Crystal record: Cd4HgZnS6 (Cm)

The starting structure is that of CdS (F-43m), with 1/6 of the Cd replaced by Hg and 1/6 of the Cd replaced by Zn in one ordered arrangement.

The geometry is from PBE (VASP, 450 eV cutoff) under symmetry constraints. Single-point runs followed with the hybrid HSE06@PBE (GPAW). Values from the machine-learned potential SevenNet-0 follow a separate relaxation.

Computing times, on virtual CPUs of a shared server
Method | k-points | One run
PBE (VASP) | 7×3×7 | not given
GLLB-SC (GPAW) | 7×3×7 | 10 min on 2 CPUs
HSE06@PBE (GPAW) | 4×2×4 | 14 min on 6 CPUs
SevenNet-0 | n/a | under 1 s on 1 CPU
One run is the wall time to compute the 12-atom cell from scratch, at fixed geometry with those k-points, plus any analysis of its bands, orbitals and charges, which differs between methods.

Spin-orbit coupling is left out of the properties listed below, though the crystal holds Hg. The formation energy's elemental references include the S8 molecule.

Property | Method and value
Band gap (eV) | PBE gives 0.79, HSE06@PBE gives 1.67
Formation energy (eV/atom) | PBE gives −0.565, SevenNet-0 gives −0.572
Volume per atom (Å³) | PBE gives 25.16, SevenNet-0 gives 25.32
Bulk modulus (GPa) | SevenNet-0 gives 54
Harmonic-mean electron mass (m_e) | PBE gives 0.099
Harmonic-mean hole mass (m_e) | PBE gives 0.26

In PBE the gap is direct; the valence edge is mainly S p; the conduction edge is mainly S s and Cd s.

At 0 K, SevenNet-0 finds no imaginary vibration in a supercell of 24 atoms.

data_Cd4HgZnS6
_symmetry_space_group_name_H-M 'Cm'
_symmetry_Int_Tables_number 8
_cell_length_a 18.105
_cell_length_b 4.135
_cell_length_c 8.291
_cell_angle_alpha 90
_cell_angle_beta 103.33
_cell_angle_gamma 90
loop_
_atom_site_label
_atom_site_fract_x
_atom_site_fract_y
_atom_site_fract_z
S1 0.7439 0 0.1357
S2 0.4178 0 0.4573
S3 0.0957 0 0.2932
S4 0.083 0 0.7955
S5 0.7445 0 0.6091
S6 0.4136 0 0.9602
Zn1 0.6679 0 0.3339
Cd1 0.0004 0 0.0073
Cd2 0.3293 0 0.1701
Cd3 0.3314 0 0.6617
Cd4 0.6669 0 0.8331
Hg1 0.0056 0 0.4927